Relaxed structures: ScPt2Ag

In ScPt2Ag, every Ag atom was replaced by Cd or Hg. Each began in the structure of ScPt2Ag, and the atoms and the lattice relaxed within its symmetry.

ScPt2Ag (P4/mmm), relaxed in r2SCAN (VASP):
{"group": "P4/mmm", "cell": {"a": 4.118, "c": 3.859}, "sites": [["Ag", "1c", 0.5, 0.5, 0], ["Pt", "2e", 0, 0.5, 0.5], ["Sc", "1a", 0, 0, 0]]}

ScPt2Ag (P4/mmm), relaxed in PBEsol (VASP):
{"group": "P4/mmm", "cell": {"a": 4.073, "c": 3.842}, "sites": [["Ag", "1c", 0.5, 0.5, 0], ["Pt", "2e", 0, 0.5, 0.5], ["Sc", "1a", 0, 0, 0]]}

ScPt2Ag (P4/mmm), relaxed in WC (Quantum ESPRESSO):
{"group": "P4/mmm", "cell": {"a": 4.08, "c": 3.851}, "sites": [["Ag", "1c", 0.5, 0.5, 0], ["Pt", "2e", 0, 0.5, 0.5], ["Sc", "1a", 0, 0, 0]]}

ScPt2Ag (P4/mmm), relaxed in r2SCAN-L (VASP):
{"group": "P4/mmm", "cell": {"a": 4.148, "c": 3.867}, "sites": [["Ag", "1c", 0.5, 0.5, 0], ["Pt", "2e", 0, 0.5, 0.5], ["Sc", "1a", 0, 0, 0]]}

ScPt2Cd (P4/mmm), relaxed in PBEsol (VASP):
{"group": "P4/mmm", "cell": {"a": 4.184, "c": 3.83}, "sites": [["Cd", "1c", 0.5, 0.5, 0], ["Pt", "2e", 0, 0.5, 0.5], ["Sc", "1a", 0, 0, 0]]}

ScPt2Cd (P4/mmm), relaxed in WC (Quantum ESPRESSO):
{"group": "P4/mmm", "cell": {"a": 4.189, "c": 3.832}, "sites": [["Cd", "1c", 0.5, 0.5, 0], ["Pt", "2e", 0, 0.5, 0.5], ["Sc", "1a", 0, 0, 0]]}

ScPt2Cd (P4/mmm), relaxed in r2SCAN-L (VASP) (doubtful: it relaxed to a cell whose proportions differ from the given one's by over 8%):
{"group": "P4/mmm", "cell": {"a": 4.48, "c": 3.522}, "sites": [["Cd", "1c", 0.5, 0.5, 0], ["Pt", "2e", 0, 0.5, 0.5], ["Sc", "1a", 0, 0, 0]]}

ScPt2Hg (P4/mmm), relaxed in PBEsol (VASP):
{"group": "P4/mmm", "cell": {"a": 4.144, "c": 3.953}, "sites": [["Hg", "1c", 0.5, 0.5, 0], ["Pt", "2e", 0, 0.5, 0.5], ["Sc", "1a", 0, 0, 0]]}

ScPt2Hg (P4/mmm), relaxed in WC (Quantum ESPRESSO):
{"group": "P4/mmm", "cell": {"a": 4.149, "c": 3.952}, "sites": [["Hg", "1c", 0.5, 0.5, 0], ["Pt", "2e", 0, 0.5, 0.5], ["Sc", "1a", 0, 0, 0]]}

ScPt2Hg (P4/mmm), relaxed in r2SCAN-L (VASP):
{"group": "P4/mmm", "cell": {"a": 4.215, "c": 3.992}, "sites": [["Hg", "1c", 0.5, 0.5, 0], ["Pt", "2e", 0, 0.5, 0.5], ["Sc", "1a", 0, 0, 0]]}
